Relaxed structures: CoNi6Sb

Biaxial strain was applied to CoNi6Sb in the (110) plane. Positive strain is tensile. Indices refer to the conventional cell of the ordered crystal (P4/mmm). The atoms and the rest of the lattice relaxed, so that the only stress is the imposed one.

CoNi6Sb (P4/mmm), -0.5% biaxial strain in the (110) plane, spin-polarized, relaxed in r2SCAN (VASP):
{"group": "Cmmm", "cell": {"a": 5.073, "b": 5.12, "c": 7.13}, "sites": [["Co", "2a", 0, 0, 0], ["Ni", "2b", 0, 0.5, 0], ["Ni", "2c", 0, 0.5, 0.5], ["Ni", "8m", 0.25, 0.25, 0.2345], ["Sb", "2d", 0, 0, 0.5]]}

CoNi6Sb (P4/mmm), -0.5% biaxial strain in the (110) plane, spin-polarized, relaxed in PBEsol (VASP):
{"group": "Cmmm", "cell": {"a": 5.062, "b": 5.111, "c": 7.042}, "sites": [["Co", "2a", 0, 0, 0], ["Ni", "2b", 0, 0.5, 0], ["Ni", "2c", 0, 0.5, 0.5], ["Ni", "8m", 0.25, 0.25, 0.2325], ["Sb", "2d", 0, 0, 0.5]]}

CoNi6Sb (P4/mmm), +0.5% biaxial strain in the (110) plane, spin-polarized, relaxed in r2SCAN (VASP):
{"group": "Cmmm", "cell": {"a": 5.078, "b": 5.124, "c": 7.202}, "sites": [["Co", "2a", 0, 0, 0], ["Ni", "2b", 0, 0.5, 0], ["Ni", "2c", 0, 0.5, 0.5], ["Ni", "8m", 0.25, 0.25, 0.2345], ["Sb", "2d", 0, 0, 0.5]]}

CoNi6Sb (P4/mmm), +0.5% biaxial strain in the (110) plane, spin-polarized, relaxed in PBEsol (VASP):
{"group": "Cmmm", "cell": {"a": 5.067, "b": 5.113, "c": 7.113}, "sites": [["Co", "2a", 0, 0, 0], ["Ni", "2b", 0, 0.5, 0], ["Ni", "2c", 0, 0.5, 0.5], ["Ni", "8m", 0.25, 0.25, 0.2323], ["Sb", "2d", 0, 0, 0.5]]}

CoNi6Sb (P4/mmm), +1% biaxial strain in the (110) plane, spin-polarized, relaxed in r2SCAN (VASP):
{"group": "Cmmm", "cell": {"a": 5.06, "b": 5.149, "c": 7.238}, "sites": [["Co", "2a", 0, 0, 0], ["Ni", "2b", 0, 0.5, 0], ["Ni", "2c", 0, 0.5, 0.5], ["Ni", "8m", 0.25, 0.25, 0.2344], ["Sb", "2d", 0, 0, 0.5]]}

CoNi6Sb (P4/mmm), +1% biaxial strain in the (110) plane, spin-polarized, relaxed in PBEsol (VASP):
{"group": "Cmmm", "cell": {"a": 5.047, "b": 5.139, "c": 7.148}, "sites": [["Co", "2a", 0, 0, 0], ["Ni", "2b", 0, 0.5, 0], ["Ni", "2c", 0, 0.5, 0.5], ["Ni", "8m", 0.25, 0.25, 0.2322], ["Sb", "2d", 0, 0, 0.5]]}

CoNi6Sb (P4/mmm), +1% biaxial strain in the (110) plane, other dimensions held, spin-polarized, relaxed in r2SCAN (VASP):
{"group": "Cmmm", "cell": {"a": 5.098, "b": 5.149, "c": 7.238}, "sites": [["Co", "2a", 0, 0, 0], ["Ni", "2b", 0, 0.5, 0], ["Ni", "2c", 0, 0.5, 0.5], ["Ni", "8m", 0.25, 0.25, 0.2343], ["Sb", "2d", 0, 0, 0.5]]}

CoNi6Sb (P4/mmm), +1% biaxial strain in the (110) plane, other dimensions held, spin-polarized, relaxed in PBEsol (VASP):
{"group": "Cmmm", "cell": {"a": 5.088, "b": 5.139, "c": 7.148}, "sites": [["Co", "2a", 0, 0, 0], ["Ni", "2b", 0, 0.5, 0], ["Ni", "2c", 0, 0.5, 0.5], ["Ni", "8m", 0.25, 0.25, 0.232], ["Sb", "2d", 0, 0, 0.5]]}
